Crystal record: NaYBi2O6 (R3)

NaYBi2O6 was modelled from NaScBi2O6 (R3) by replacing Sc by Y.

The geometry is from r2SCAN (our DFT code, 500 eV cutoff) under symmetry constraints. Values from the hybrid HSE06 (VASP) and PBEsol (our DFT code) follow a separate relaxation.

Computing times, on virtual CPUs of a shared AMD EPYC server
Method | k-points | One run
r2SCAN (our DFT code) | 5×5×5 | 46 s on 1 CPU
PBEsol (our DFT code) | 5×5×5 | 28 s on 1 CPU
DD-RSH-CAM (our DFT code) | 3×3×3 | 62 s on 1 CPU
HSE06 (VASP) | 3×3×3 | not given
RPA@r2SCAN (VASP) | n/a | not given
One run is the wall time to compute the 10-atom cell from scratch, at fixed geometry with those k-points, plus any analysis of its bands, orbitals and charges, which differs between methods. One run of DD-RSH-CAM (our DFT code) leaves out the run for its permittivity. Semilocal runs correct the energies, forces and stresses of HSE06 (VASP) for a coarse k-mesh, and a single run's time leaves them out. The RPA's time for a cell covers about twenty starts of its program, on the primitive cell and several k-meshes, which count as one run.

Spin-orbit coupling is left out of the properties listed below, though the crystal holds Bi. The HSE06 k-mesh is coarse, which can put its gap about 0.05 eV off.

Property | Method and value
Band gap (eV) | r2SCAN gives 1.20, HSE06 gives 1.88, PBEsol gives 0.86
Formation energy (eV/atom) | r2SCAN gives −1.884, HSE06 gives −1.765, PBEsol gives −1.792
Volume per atom (Å³) | r2SCAN gives 14.91, HSE06 gives 14.87, PBEsol gives 14.86
Bulk modulus (GPa) | PBEsol gives 101

In r2SCAN the gap is indirect; the valence edge is mainly O p and Bi s; the conduction edge is mainly O p and Bi s. BLYP in the program VASP disagrees on the volume per atom, giving 15.99 Å³.

At 0 K, r2SCAN finds no imaginary vibration at the zone centre. The RPA's numerical error is about 5 meV per atom in a crystal with a clear gap and 15 in one without, or at times three times that, so it doesn't resolve smaller differences. In RPA@r2SCAN (VASP), at the r2SCAN geometry, this crystal's formation energy from the elements is −1.900 eV/atom.

The crystal is trigonal (R3). Its primitive cell in JSON:
{"lattice_angstrom": [[-2.8868, 1.6667, -5.1665], [2.8868, 1.6667, -5.1665], [0.0, -3.3334, -5.1665]], "species": ["O", "O", "O", "O", "O", "O", "Na", "Y", "Bi", "Bi"], "fractional": [[0.5795, 0.8808, 0.1613], [0.8808, 0.1613, 0.5795], [0.1613, 0.5795, 0.8808], [0.4397, 0.0666, 0.6543], [0.0666, 0.6543, 0.4397], [0.6543, 0.4397, 0.0666], [0.0001, 0.0001, 0.0001], [0.489, 0.489, 0.489], [0.7846, 0.7846, 0.7846], [0.2751, 0.2751, 0.2751]]}